Computed properties of C6H12N2Te4Sn (C2/c)

This crystal was derived from C6H12N2S4Sn (C2/c) by replacing S by Te.

The geometry is from rVV10 (our DFT code, 420 eV cutoff) under symmetry constraints. Single-point runs followed with the hybrid HSE06 (our DFT code) and the hybrid HISS+SOC (our DFT code).

Computing times, on virtual CPUs of a shared AMD EPYC server
Method | k-points | One run
rVV10 (our DFT code) | 3×3×2 | 52 s on 2 CPUs
r2SCAN+rVV10 (our DFT code) | 3×3×2 | 27 s on 4 CPUs
HSE06 (our DFT code) | 2×2×2 | 1.7 min on 2 CPUs
HISS+SOC (our DFT code) | 2×2×2 | 6 min on 12 CPUs
One run is the wall time to compute the 50-atom cell from scratch, at fixed geometry with those k-points, plus any analysis of its bands, orbitals and charges, which differs between methods. Semilocal runs correct the energies, forces and stresses of HSE06 (our DFT code) and HISS+SOC (our DFT code) for a coarse k-mesh, and a single run's time leaves them out.

An atom moved by 0.9 Å as the cell relaxed, so its bonds may not be those that it was built with. The formation energy's elemental references include diamond-cubic C. HISS is a doubly range-separated hybrid on PBE, with exact exchange only at middle range. The HSE06 k-mesh is coarse, which can put its gap about 0.05 eV off.

Property | Method and value
Band gap (eV) | rVV10 gives 1.41, HSE06 gives 2.17, HISS+SOC gives 2.34
Formation energy (eV/atom) | rVV10 gives 0.008
Volume per atom (Å³) | rVV10 gives 14.90
Harmonic-mean electron mass (m_e) | HSE06 gives 1.640, HISS+SOC gives 1.424

In rVV10 the gap is nearly direct; the valence edge is mainly Te p; the conduction edge is mainly Te p and Sn p. Local-orbital LDA in the program SIESTA has no result, as its relaxation didn't settle in 14 steps.

At 0 K, rVV10 finds it unstable against strain.

Monoclinic, C2/c (No. 15), with a = 10.305 Å, b = 11.400 Å, c = 13.371 Å, β = 108.5°
H 8f (0.1009, 0.0884, 0.3699), 8f (0.0729, 0.0919, 0.1290), 8f (0.0169, 0.2260, 0.3699), 8f (0.4777, 0.3592, 0.1335), 8f (0.0030, 0.7186, 0.0823), 8f (0.3737, 0.3162, 0.0045)
C 8f (0.2004, 0.1062, 0.5744), 8f (0.0275, 0.1351, 0.3992), 8f (0.4764, 0.3110, 0.0620)
N 8f (0.0751, 0.1370, 0.5156)
Te 8f (0.2358, 0.3779, 0.2574), 8f (0.3422, 0.0268, 0.5087)
Sn 4e (0, 0.5369, 1/4)